Relaxed structures: C14H14N4O4

Biaxial strain was applied to C14H14N4O4 in the (100) plane. Positive strain is tensile. The atoms and the rest of the lattice relaxed, so that the only stress is the imposed one.

C14H14N4O4 (P-1), relaxed in HSE06+D3 (VASP):
{"group": "P-1", "cell": {"a": 4.672, "b": 8.751, "c": 8.974, "alpha": 108.48, "beta": 93.95, "gamma": 99.65}, "sites": [["C", "2i", 0.0439, 0.2455, 0.5323], ["C", "2i", 0.0444, 0.5214, 0.2007], ["C", "2i", 0.0666, 0.089, 0.0153], ["C", "2i", 0.1619, 0.7875, 0.3725], ["C", "2i", 0.1695, 0.5229, 0.7138], ["C", "2i", 0.2141, 0.4029, 0.5775], ["C", "2i", 0.2866, 0.1133, 0.9064], ["H", "2i", 0.0681, 0.1527, 0.4236], ["H", "2i", 0.0953, 0.433, 0.0959], ["H", "2i", 0.1031, 0.8428, 0.9987], ["H", "2i", 0.1751, 0.1485, 0.1369], ["H", "2i", 0.2938, 0.6474, 0.7494], ["H", "2i", 0.2997, 0.9082, 0.4007], ["H", "2i", 0.447, 0.7135, 0.1373], ["N", "2i", 0.2046, 0.6734, 0.2419], ["N", "2i", 0.4186, 0.4307, 0.475], ["O", "2i", 0.3512, 0.002, 0.8006], ["O", "2i", 0.4032, 0.2701, 0.9382]]}

C14H14N4O4 (P-1), +1.5% biaxial strain in the (100) plane, relaxed in HSE06+D3 (VASP):
{"group": "P-1", "cell": {"a": 4.608, "b": 8.875, "c": 9.084, "alpha": 108.59, "beta": 93.93, "gamma": 99.85}, "sites": [["C", "2i", 0.0416, 0.2477, 0.5345], ["C", "2i", 0.0454, 0.5217, 0.2011], ["C", "2i", 0.0693, 0.0881, 0.0173], ["C", "2i", 0.164, 0.7852, 0.37], ["C", "2i", 0.1685, 0.5223, 0.7129], ["C", "2i", 0.2127, 0.4036, 0.578], ["C", "2i", 0.285, 0.1146, 0.9069], ["H", "2i", 0.065, 0.1556, 0.4269], ["H", "2i", 0.0959, 0.4342, 0.0973], ["H", "2i", 0.1014, 0.8418, 0.9895], ["H", "2i", 0.1873, 0.1426, 0.1364], ["H", "2i", 0.2937, 0.6456, 0.7473], ["H", "2i", 0.302, 0.9049, 0.3966], ["H", "2i", 0.4475, 0.713, 0.1358], ["N", "2i", 0.2061, 0.6723, 0.2407], ["N", "2i", 0.4185, 0.4311, 0.476], ["O", "2i", 0.345, 0.0059, 0.799], ["O", "2i", 0.4039, 0.2697, 0.9401]]}

C14H14N4O4 (P-1), +1.5% biaxial strain in the (100) plane, relaxed in rVV10 (our DFT code):
{"group": "P-1", "cell": {"a": 4.56, "b": 8.774, "c": 9.035, "alpha": 108.5, "beta": 95.67, "gamma": 98.26}, "sites": [["C", "2i", 0.0416, 0.2445, 0.5316], ["C", "2i", 0.044, 0.5211, 0.1996], ["C", "2i", 0.071, 0.0892, 0.0187], ["C", "2i", 0.1631, 0.7887, 0.3728], ["C", "2i", 0.1691, 0.5229, 0.7142], ["C", "2i", 0.2134, 0.4024, 0.5772], ["C", "2i", 0.2854, 0.1146, 0.9071], ["H", "2i", 0.0637, 0.1515, 0.4222], ["H", "2i", 0.0947, 0.4324, 0.0945], ["H", "2i", 0.1028, 0.8371, 0.9868], ["H", "2i", 0.1947, 0.1416, 0.1398], ["H", "2i", 0.2937, 0.6474, 0.7499], ["H", "2i", 0.301, 0.9095, 0.401], ["H", "2i", 0.4432, 0.7127, 0.1348], ["N", "2i", 0.2049, 0.6739, 0.2408], ["N", "2i", 0.4172, 0.4297, 0.4744], ["O", "2i", 0.3417, 0.0041, 0.7957], ["O", "2i", 0.409, 0.2726, 0.9439]]}

C14H14N4O4 (P-1), +1.5% biaxial strain in the (100) plane, relaxed in r2SCAN+D3(BJ) (our DFT code):
{"group": "P-1", "cell": {"a": 4.574, "b": 8.727, "c": 8.977, "alpha": 107.63, "beta": 95.65, "gamma": 99.09}, "sites": [["C", "2i", 0.0393, 0.2465, 0.5352], ["C", "2i", 0.0417, 0.5198, 0.2001], ["C", "2i", 0.067, 0.0893, 0.0164], ["C", "2i", 0.1654, 0.7861, 0.3691], ["C", "2i", 0.1716, 0.5241, 0.7136], ["C", "2i", 0.2132, 0.4038, 0.5785], ["C", "2i", 0.2857, 0.1165, 0.9079], ["H", "2i", 0.0605, 0.1536, 0.4276], ["H", "2i", 0.09, 0.4313, 0.0963], ["H", "2i", 0.1086, 0.8419, 0.996], ["H", "2i", 0.1827, 0.146, 0.1382], ["H", "2i", 0.2978, 0.6483, 0.7477], ["H", "2i", 0.3051, 0.9065, 0.3951], ["H", "2i", 0.4454, 0.7107, 0.1349], ["N", "2i", 0.2047, 0.6717, 0.2394], ["N", "2i", 0.4169, 0.4302, 0.4757], ["O", "2i", 0.3475, 0.0073, 0.8011], ["O", "2i", 0.4049, 0.2736, 0.9415]]}

C14H14N4O4 (P-1), +3% biaxial strain in the (100) plane, relaxed in HSE06+D3 (VASP):
{"group": "P-1", "cell": {"a": 4.527, "b": 9.007, "c": 9.22, "alpha": 108.55, "beta": 94.03, "gamma": 100.06}, "sites": [["C", "2i", 0.0364, 0.2504, 0.5363], ["C", "2i", 0.0424, 0.5226, 0.2008], ["C", "2i", 0.0734, 0.087, 0.0193], ["C", "2i", 0.1684, 0.7823, 0.3677], ["C", "2i", 0.1712, 0.521, 0.7126], ["C", "2i", 0.2112, 0.4043, 0.5785], ["C", "2i", 0.2827, 0.1162, 0.9074], ["H", "2i", 0.0564, 0.1597, 0.4297], ["H", "2i", 0.0893, 0.4363, 0.0974], ["H", "2i", 0.0975, 0.8407, 0.9787], ["H", "2i", 0.2034, 0.1353, 0.1347], ["H", "2i", 0.3002, 0.6423, 0.7463], ["H", "2i", 0.3089, 0.9003, 0.393], ["H", "2i", 0.4466, 0.7123, 0.1334], ["N", "2i", 0.2066, 0.6711, 0.2392], ["N", "2i", 0.4175, 0.4318, 0.4769], ["O", "2i", 0.334, 0.0111, 0.7964], ["O", "2i", 0.4075, 0.2693, 0.9432]]}

C14H14N4O4 (P-1), +3% biaxial strain in the (100) plane, relaxed in rVV10 (our DFT code):
{"group": "P-1", "cell": {"a": 4.493, "b": 8.905, "c": 9.17, "alpha": 108.46, "beta": 95.74, "gamma": 98.65}, "sites": [["C", "2i", 0.0347, 0.2476, 0.5331], ["C", "2i", 0.0416, 0.5215, 0.1998], ["C", "2i", 0.0738, 0.0882, 0.02], ["C", "2i", 0.1692, 0.7853, 0.371], ["C", "2i", 0.1712, 0.522, 0.7136], ["C", "2i", 0.211, 0.4034, 0.5774], ["C", "2i", 0.2832, 0.1162, 0.9076], ["H", "2i", 0.0529, 0.1558, 0.4246], ["H", "2i", 0.0885, 0.434, 0.0952], ["H", "2i", 0.1009, 0.8375, 0.9793], ["H", "2i", 0.207, 0.1364, 0.1379], ["H", "2i", 0.3, 0.6447, 0.7487], ["H", "2i", 0.3097, 0.9048, 0.3978], ["H", "2i", 0.4439, 0.7118, 0.1333], ["N", "2i", 0.2066, 0.6724, 0.2398], ["N", "2i", 0.4158, 0.4304, 0.4753], ["O", "2i", 0.3339, 0.0089, 0.7948], ["O", "2i", 0.4101, 0.2723, 0.9455]]}

C14H14N4O4 (P-1), +3% biaxial strain in the (100) plane, relaxed in r2SCAN+D3(BJ) (our DFT code):
{"group": "P-1", "cell": {"a": 4.513, "b": 8.858, "c": 9.112, "alpha": 107.59, "beta": 95.68, "gamma": 99.46}, "sites": [["C", "2i", 0.0337, 0.2493, 0.5367], ["C", "2i", 0.0395, 0.5203, 0.2005], ["C", "2i", 0.069, 0.0884, 0.0176], ["C", "2i", 0.1702, 0.7831, 0.3673], ["C", "2i", 0.1734, 0.5232, 0.7128], ["C", "2i", 0.2112, 0.4047, 0.5787], ["C", "2i", 0.2843, 0.1177, 0.9084], ["H", "2i", 0.0519, 0.1577, 0.4301], ["H", "2i", 0.0843, 0.4331, 0.0973], ["H", "2i", 0.1083, 0.8427, 0.9899], ["H", "2i", 0.1923, 0.1416, 0.1366], ["H", "2i", 0.303, 0.6456, 0.7461], ["H", "2i", 0.312, 0.902, 0.3921], ["H", "2i", 0.4454, 0.7103, 0.1332], ["N", "2i", 0.2057, 0.6704, 0.2385], ["N", "2i", 0.4156, 0.431, 0.4765], ["O", "2i", 0.341, 0.0115, 0.8003], ["O", "2i", 0.4069, 0.273, 0.9434]]}

C14H14N4O4 (P-1), +4.5% biaxial strain in the (100) plane, relaxed in HSE06+D3 (VASP):
{"group": "P-1", "cell": {"a": 4.458, "b": 9.139, "c": 9.356, "alpha": 108.52, "beta": 94.04, "gamma": 100.36}, "sites": [["C", "2i", 0.03, 0.2531, 0.5372], ["C", "2i", 0.0394, 0.5238, 0.2009], ["C", "2i", 0.0764, 0.0859, 0.0203], ["C", "2i", 0.1737, 0.7796, 0.3663], ["C", "2i", 0.1737, 0.5196, 0.7121], ["C", "2i", 0.2091, 0.405, 0.5786], ["C", "2i", 0.2802, 0.1173, 0.9075], ["H", "2i", 0.0464, 0.1639, 0.4313], ["H", "2i", 0.0824, 0.4388, 0.0979], ["H", "2i", 0.0951, 0.8411, 0.9715], ["H", "2i", 0.2161, 0.1302, 0.1322], ["H", "2i", 0.3067, 0.6392, 0.7452], ["H", "2i", 0.3172, 0.8961, 0.3908], ["H", "2i", 0.4462, 0.7123, 0.132], ["N", "2i", 0.2073, 0.6704, 0.2384], ["N", "2i", 0.4159, 0.4326, 0.4774], ["O", "2i", 0.3236, 0.0153, 0.7944], ["O", "2i", 0.4103, 0.2684, 0.945]]}

C14H14N4O4 (P-1), +4.5% biaxial strain in the (100) plane, relaxed in rVV10 (our DFT code):
{"group": "P-1", "cell": {"a": 4.417, "b": 9.036, "c": 9.305, "alpha": 108.43, "beta": 95.67, "gamma": 98.74}, "sites": [["C", "2i", 0.0261, 0.2511, 0.5329], ["C", "2i", 0.0394, 0.5232, 0.1997], ["C", "2i", 0.0805, 0.0866, 0.0226], ["C", "2i", 0.174, 0.52, 0.7135], ["C", "2i", 0.1776, 0.7819, 0.3709], ["C", "2i", 0.2083, 0.4041, 0.5773], ["C", "2i", 0.2802, 0.1176, 0.9078], ["H", "2i", 0.04, 0.1612, 0.4248], ["H", "2i", 0.0817, 0.4374, 0.0949], ["H", "2i", 0.09, 0.835, 0.9645], ["H", "2i", 0.229, 0.1256, 0.1352], ["H", "2i", 0.3089, 0.6403, 0.7491], ["H", "2i", 0.3222, 0.8993, 0.3975], ["H", "2i", 0.4449, 0.7116, 0.1317], ["N", "2i", 0.2096, 0.6715, 0.2397], ["N", "2i", 0.4157, 0.431, 0.4761], ["O", "2i", 0.3199, 0.0143, 0.7916], ["O", "2i", 0.4133, 0.2714, 0.9481]]}

C14H14N4O4 (P-1), +4.5% biaxial strain in the (100) plane, relaxed in r2SCAN+D3(BJ) (our DFT code):
{"group": "P-1", "cell": {"a": 4.447, "b": 8.987, "c": 9.246, "alpha": 107.56, "beta": 95.68, "gamma": 99.79}, "sites": [["C", "2i", 0.0299, 0.2517, 0.5389], ["C", "2i", 0.0376, 0.5211, 0.2008], ["C", "2i", 0.0727, 0.0874, 0.0192], ["C", "2i", 0.1729, 0.7807, 0.3646], ["C", "2i", 0.1747, 0.5222, 0.7119], ["C", "2i", 0.2097, 0.4054, 0.5792], ["C", "2i", 0.2824, 0.119, 0.9089], ["H", "2i", 0.0461, 0.1611, 0.4336], ["H", "2i", 0.0799, 0.4349, 0.0984], ["H", "2i", 0.1047, 0.8421, 0.981], ["H", "2i", 0.2065, 0.1355, 0.1351], ["H", "2i", 0.3066, 0.6431, 0.7441], ["H", "2i", 0.3159, 0.8983, 0.3879], ["H", "2i", 0.4441, 0.7099, 0.1311], ["N", "2i", 0.2057, 0.6695, 0.2372], ["N", "2i", 0.4147, 0.4316, 0.4774], ["O", "2i", 0.3312, 0.0159, 0.7983], ["O", "2i", 0.4105, 0.2724, 0.9459]]}

C14H14N4O4 (P-1), +4.5% biaxial strain in the (100) plane, other dimensions held, relaxed in HSE06+D3 (VASP):
{"group": "P-1", "cell": {"a": 4.69, "b": 9.139, "c": 9.362, "alpha": 108.51, "beta": 94.13, "gamma": 99.96}, "sites": [["C", "2i", 0.0298, 0.5284, 0.2056], ["C", "2i", 0.0478, 0.2538, 0.533], ["C", "2i", 0.0741, 0.0851, 0.0155], ["C", "2i", 0.1517, 0.7808, 0.374], ["C", "2i", 0.1782, 0.5172, 0.7108], ["C", "2i", 0.2186, 0.4051, 0.5769], ["C", "2i", 0.2833, 0.1065, 0.9052], ["H", "2i", 0.0672, 0.1658, 0.427], ["H", "2i", 0.0729, 0.4443, 0.1025], ["H", "2i", 0.0876, 0.843, 0.989], ["H", "2i", 0.1958, 0.137, 0.13], ["H", "2i", 0.2873, 0.8978, 0.4033], ["H", "2i", 0.3028, 0.637, 0.7474], ["H", "2i", 0.4499, 0.7278, 0.137], ["N", "2i", 0.1908, 0.6746, 0.2456], ["N", "2i", 0.4187, 0.4333, 0.4769], ["O", "2i", 0.3323, 0.9996, 0.7993], ["O", "2i", 0.4107, 0.2567, 0.9369]]}

C14H14N4O4 (P-1), +4.5% biaxial strain in the (100) plane, other dimensions held, relaxed in rVV10 (our DFT code):
{"group": "P-1", "cell": {"a": 4.647, "b": 9.036, "c": 9.311, "alpha": 108.42, "beta": 95.87, "gamma": 98.47}, "sites": [["C", "2i", 0.0291, 0.5294, 0.205], ["C", "2i", 0.0455, 0.2504, 0.5283], ["C", "2i", 0.0772, 0.0859, 0.0172], ["C", "2i", 0.154, 0.785, 0.3793], ["C", "2i", 0.179, 0.5167, 0.712], ["C", "2i", 0.2185, 0.4035, 0.5754], ["C", "2i", 0.284, 0.1056, 0.9051], ["H", "2i", 0.0628, 0.162, 0.4202], ["H", "2i", 0.0716, 0.4446, 0.1002], ["H", "2i", 0.0853, 0.8373, 0.9847], ["H", "2i", 0.2064, 0.1346, 0.1333], ["H", "2i", 0.2904, 0.9031, 0.4111], ["H", "2i", 0.3048, 0.6375, 0.751], ["H", "2i", 0.447, 0.729, 0.1379], ["N", "2i", 0.192, 0.6777, 0.2477], ["N", "2i", 0.4181, 0.4316, 0.4754], ["O", "2i", 0.3296, 0.9964, 0.7967], ["O", "2i", 0.415, 0.2586, 0.9388]]}

C14H14N4O4 (P-1), +4.5% biaxial strain in the (100) plane, other dimensions held, relaxed in r2SCAN+D3(BJ) (our DFT code):
{"group": "P-1", "cell": {"a": 4.65, "b": 8.987, "c": 9.252, "alpha": 107.55, "beta": 95.75, "gamma": 99.0}, "sites": [["C", "2i", 0.0291, 0.5263, 0.2052], ["C", "2i", 0.0447, 0.2532, 0.5329], ["C", "2i", 0.0703, 0.0862, 0.0143], ["C", "2i", 0.1545, 0.7811, 0.3739], ["C", "2i", 0.1791, 0.5191, 0.7111], ["C", "2i", 0.2179, 0.4056, 0.577], ["C", "2i", 0.2844, 0.1079, 0.9063], ["H", "2i", 0.0625, 0.1647, 0.4267], ["H", "2i", 0.071, 0.4414, 0.102], ["H", "2i", 0.098, 0.844, 0.9973], ["H", "2i", 0.188, 0.1414, 0.1316], ["H", "2i", 0.2915, 0.8985, 0.403], ["H", "2i", 0.3042, 0.6397, 0.7474], ["H", "2i", 0.4508, 0.7258, 0.1368], ["N", "2i", 0.1919, 0.6736, 0.2449], ["N", "2i", 0.4166, 0.4328, 0.4763], ["O", "2i", 0.3393, 0.0002, 0.803], ["O", "2i", 0.4082, 0.2602, 0.9371]]}
